Relaxed structures: Ge3C

Films of Ge3C with (11-20) faces were cut to different thicknesses. Each has the bulk's composition, and bare surfaces. The in-plane lattice was held at the bulk's, and all atoms relaxed.

The (11-20) surface of Ge3C (R3m), 3.6 Å film, relaxed in LDA (GPAW):
8
Lattice="6.3781 -0.0018 0 -2.0021 5.8593 0 0 0 14.7873" pbc="T T F"
Ge 5.196 3.07 5.903
C 2.982 0.108 7.016
Ge 3.373 1.96 7.201
Ge -0.704 5.112 7.223
Ge 0.297 2.182 7.564
Ge 2.372 4.89 7.586
C 1.981 3.038 7.771
Ge 6.197 0.141 8.885

The (11-20) surface of Ge3C (R3m), 5.4 Å film, relaxed in LDA (GPAW):
12
Lattice="6.3781 -0.0018 0 -2.0021 5.8593 0 0 0 16.5745" pbc="T T F"
Ge 5.462 2.651 5.917
Ge -0.681 5.063 6.564
C 2.949 0.107 6.889
Ge 3.281 2.038 6.983
Ge 6.258 0.2 8.287
Ge 0.136 2.654 8.287
C 2.091 3.074 8.287
Ge 2.034 5.104 8.287
Ge 3.281 2.038 9.591
C 2.949 0.107 9.686
Ge -0.681 5.063 10.01
Ge 5.462 2.651 10.657

The (11-20) surface of Ge3C (R3m), 7.1 Å film, relaxed in LDA (GPAW):
16
Lattice="6.3781 -0.0018 0 -2.0021 5.8593 0 0 0 18.3618" pbc="T T F"
Ge 5.463 2.672 5.796
Ge -0.631 4.986 6.666
C 2.977 0.109 6.978
Ge 3.27 2.02 6.989
Ge 0.185 2.496 8.077
Ge 6.293 0.111 8.289
C 2.107 3.015 8.269
Ge 2.031 5.091 8.35
Ge 3.032 2.161 10.012
C 3.108 0.086 10.093
Ge 5.292 3.041 10.073
Ge -0.816 5.426 10.285
C 1.976 3.039 11.384
Ge 2.269 4.949 11.373
Ge 0.37 2.056 11.696
Ge 4.461 5.601 12.566
